Crystal record: Tm2Mn12P7 (P-6)

The starting structure is Materials Project mp-1190589.

VASP relaxed the atoms and the lattice in PBE, with PBE PAW potentials (P, Mn_pv, Tm_3), a 520 eV cutoff, Gaussian smearing of 0.1 eV and 3×3×8 k-points along the computed cell's own vectors. The spins are collinear and spin–orbit coupling is left out, so no moment has an orbital part. An atom's moment is the part within a sphere round it, so the atoms' moments needn't add up to the cell's. In a test, such moments on V to Ni lay typically 0.2 to 0.4 μB from measured ordered moments. In a test, a search of spin orders like the one below ended with antiparallel spins for three in four known antiferromagnets, and with parallel ones for seven in eight ferromagnets.

Computing times, on virtual CPUs of a shared Intel Xeon server
Method | k-points | Work | Runs | Total CPU time
PBE (VASP) | 3×3×8 | 1 cell of 21 atoms, relaxed | 6 | 4.7 h
A total includes any relaxation, mostly from another method's geometry, and further runs for band edges, spin states, other properties or references, whose cells and meshes can differ.

The 4f electrons of Tm are frozen in the core, as in Tm³⁺, so no computed moment includes theirs. By Hund's rules the free ion has 7 μB, from spin and orbit together, and a crystal's field can lower that. The PBE formation energy is against the pure elements, each relaxed by the same method, and has no fitted corrections. In a test on known compounds, such values lay typically 0.05 eV per atom from measured enthalpies, and over 0.18 in one case of ten. It doesn't show whether the crystal is stable against other compounds.

The crystal is hexagonal (P-6). Its 21-atom cell in fractional coordinates:
a, b, c = 9.256, 9.256, 3.581 Å; α, β, γ = 90°, 90°, 120°
P 0.8786 0.2914 0
P 0.7086 0.5872 0
P 0.4128 0.1214 0
P 0.2798 0.4093 0.5
P 0.5907 0.8705 0.5
P 0.1295 0.7202 0.5
P 0 0 0
Mn 0.6242 0.0487 0
Mn 0.9513 0.5755 0
Mn 0.4245 0.3758 0
Mn 0.1187 0.2765 0
Mn 0.7235 0.8422 0
Mn 0.1578 0.8813 0
Mn 0.0442 0.4383 0.5
Mn 0.5617 0.6058 0.5
Mn 0.3942 0.9558 0.5
Mn 0.8749 0.103 0.5
Mn 0.897 0.7718 0.5
Mn 0.2282 0.1251 0.5
Tm 0.3333 0.6667 0
Tm 0.6667 0.3333 0.5

Spin moments in μB, without the 4f electrons of Tm, in the same order of atoms:
PBE: −0.06 −0.06 −0.06 −0.04 −0.04 −0.04 −0.03 1.50 1.50 1.50 −0.37 −0.37 −0.37 1.75 1.75 1.75 2.53 2.53 2.53 −0.08 −0.10

Property | Method and value
Net spin moment of the 21-atom cell, without the 4f electrons of Tm | PBE gives 15.94 μB
Formation energy | PBE gives −0.717 eV/atom
Volume | PBE gives 12.65 Å³ per atom

In PBE the state given has antiparallel spins that don't cancel, and no gap or one of under 0.1 eV. Its spins started with sizes of 4 μB on Mn. The crystal was first relaxed from a start with parallel spins, and two other patterns of signs were then tried at that geometry. The first state is the one given. The nearest other had antiparallel spins that don't cancel, with a net moment of 12.78 μB for this cell, and lay 15 meV per atom of Mn above it. An order that wasn't tried may lie lower. The relaxation kept the symmetry of the atoms and their starting spins. Any distortions of under 0.02 Å were then averaged out.